Relaxed structures: Mg3ZnO4

The amount of N in Mg3ZnO4 was varied, by putting it in place of one O atom (next to 5 Mg and 1 Zn) in cells of 32, 16 and 8 atoms. In each cell the atoms and the lattice relaxed.

N substituting for O (next to 5 Mg and 1 Zn) in Mg3ZnO4 (C2/m), 6.25% N, spin-polarized, relaxed in PBE (VASP):
32
Lattice="4.1155 -1.522 5.1231 5.0325 4.5568 -0.0044 -5.9508 1.5173 5.1262" pbc="T T T"
Mg 2.266 3.04 1.271
O 0.89 1.526 1.899
Mg -0.468 0.004 2.565
Mg 4.578 1.525 2.576
N 3.223 0.001 3.234
O -1.836 1.518 3.18
O 3.189 3.073 3.176
Mg 1.839 1.53 3.834
Mg 6.882 3.031 3.834
Mg 1.855 4.557 3.848
O 0.47 0.003 4.469
O -4.514 1.501 4.476
O 5.556 1.53 4.472
O 0.502 3.033 4.457
Zn 4.117 0.002 5.092
Zn -0.921 1.516 5.137
Zn 4.118 3.041 5.118
Zn -0.922 4.548 5.116
O 2.71 1.513 5.768
O -2.336 3.028 5.796
O 7.739 3.042 5.775
O 2.693 4.556 5.805
Mg 1.344 -0.003 6.391
Mg -3.715 1.514 6.395
Mg 1.343 3.037 6.397
O 0.027 1.515 7.059
O 5.034 3.034 7.063
O -0.018 4.547 7.056
Mg 3.653 1.512 7.682
Mg 3.667 4.541 7.703
O 2.284 2.995 8.303
Mg 0.938 1.507 8.97

N substituting for O (next to 5 Mg and 1 Zn) in Mg3ZnO4 (C2/m), 12.5% N, spin-polarized, relaxed in PBE (VASP):
16
Lattice="-5.0573 -1.5215 0.0211 0.9375 3.0548 -5.1163 0.9426 -3.0482 -5.1115" pbc="T T T"
O 0.454 0.003 -9.549
Mg -0.928 -1.518 -8.948
Mg -3.637 -1.508 -7.647
N 0.045 -1.517 -6.992
Mg -1.335 0.017 -6.378
O -2.685 -1.511 -5.751
O -2.669 1.511 -5.762
Zn 0.928 -1.517 -5.151
Zn 0.935 1.527 -5.114
O -0.485 0.012 -4.431
Mg -1.842 -1.518 -3.832
O -3.225 -3.041 -3.206
O -3.194 0.001 -3.175
Mg -4.581 -1.526 -2.528
O -0.915 -1.525 -1.928
Mg -2.284 -0.008 -1.262
